Relaxed structures: Si7C5

One point defect at a time was put into Si7C5: C vacancy (site 1 of 5); Si vacancy (site 1 of 7). The perfect cell has 48 atoms. Its lattice was held, and the atoms relaxed.

A neutral C vacancy (site 1 of 5) in Si7C5 (Pm), 48-atom cell, relaxed in r2SCAN:
47
Lattice="5.2135 -5.902 0.2224 5.2135 5.902 0.2224 -4.8942 0 8.9294" pbc="T T T"
Si 6.484 -3.023 0.306
Si 6.484 3.023 0.306
Si 4.64 -4.617 0.407
Si 4.578 -1.524 0.398
Si 4.578 1.524 0.398
Si 4.64 4.617 0.407
Si 2.988 -3.206 1.696
Si 3.061 0 1.722
Si 2.988 3.206 1.696
Si 8.034 0 2.011
Si 1.099 -1.305 2.441
Si 1.099 1.305 2.441
Si 6.166 -1.394 2.867
Si 6.166 1.394 2.867
Si -1.559 0 3.918
Si 3.653 -2.958 4.121
Si 3.692 0 4.086
Si 3.653 2.958 4.121
C 1.349 -1.472 4.372
C 1.349 1.472 4.372
C 6.569 -1.468 4.723
C 6.569 1.468 4.723
C 2.814 -1.474 4.831
C 2.814 1.474 4.831
C 2.823 -4.432 4.908
C 2.823 4.432 4.908
Si 0.428 -2.941 4.968
Si 0.425 0 4.95
Si 0.428 2.941 4.968
Si 5.639 0 5.298
Si 2.837 -1.476 6.788
C 0.318 0 6.838
Si 2.837 1.476 6.788
Si 2.958 -4.357 6.855
C 0.31 -2.931 6.866
C 0.31 2.931 6.866
Si 2.958 4.357 6.855
C 5.335 0 7.153
C 1.819 -2.92 7.347
C -0.466 -1.537 7.347
C 1.82 0 7.319
C -0.466 1.537 7.347
C 1.819 2.92 7.347
C 4.613 -1.45 7.577
C 4.613 1.45 7.577
Si -3.471 0 7.791
Si 1.578 0 9.182

A neutral C vacancy (site 1 of 5) in Si7C5 (Pm), 48-atom cell, relaxed in PBEsol:
47
Lattice="5.178 -5.8517 0.2628 5.178 5.8517 0.2628 -4.7906 0 8.9046" pbc="T T T"
Si 4.385 -4.472 0.428
Si 4.566 -1.561 0.434
Si 4.566 1.561 0.434
Si 4.385 4.472 0.428
Si 2.851 -3.003 1.75
Si 2.964 0 1.747
Si 2.851 3.003 1.75
Si 7.923 0 2.052
Si 0.952 -1.344 2.562
Si 0.952 1.344 2.562
Si 6.063 -1.418 2.936
Si 6.063 1.418 2.936
Si -1.386 0 3.76
Si 3.756 -2.911 4.076
Si 3.778 0 4.113
Si 3.756 2.911 4.076
C 1.437 -1.463 4.431
C 1.437 1.463 4.431
C 2.922 -4.409 4.825
C 6.634 -1.443 4.761
C 6.634 1.443 4.761
C 2.922 4.409 4.825
C 2.884 -1.47 4.864
C 2.884 1.47 4.864
Si 0.503 -2.937 4.993
Si 0.499 0 5.006
Si 0.503 2.937 4.993
Si 5.704 0 5.413
Si -2.107 -1.329 6.497
Si -2.107 1.329 6.497
Si 2.891 -1.528 6.793
Si 2.891 1.528 6.793
C 0.349 -2.985 6.881
C 0.406 0 6.897
C 0.349 2.985 6.881
C 1.866 -3.076 7.314
C 1.894 0 7.349
C 5.377 0 7.292
C 1.866 3.076 7.314
C -0.372 -1.501 7.353
C -0.372 1.501 7.353
C 4.635 -1.484 7.61
C 4.635 1.484 7.61
Si -3.576 0 8.28
Si 1.673 -3.266 9.202
Si 1.601 0 9.221
Si 1.673 3.266 9.202
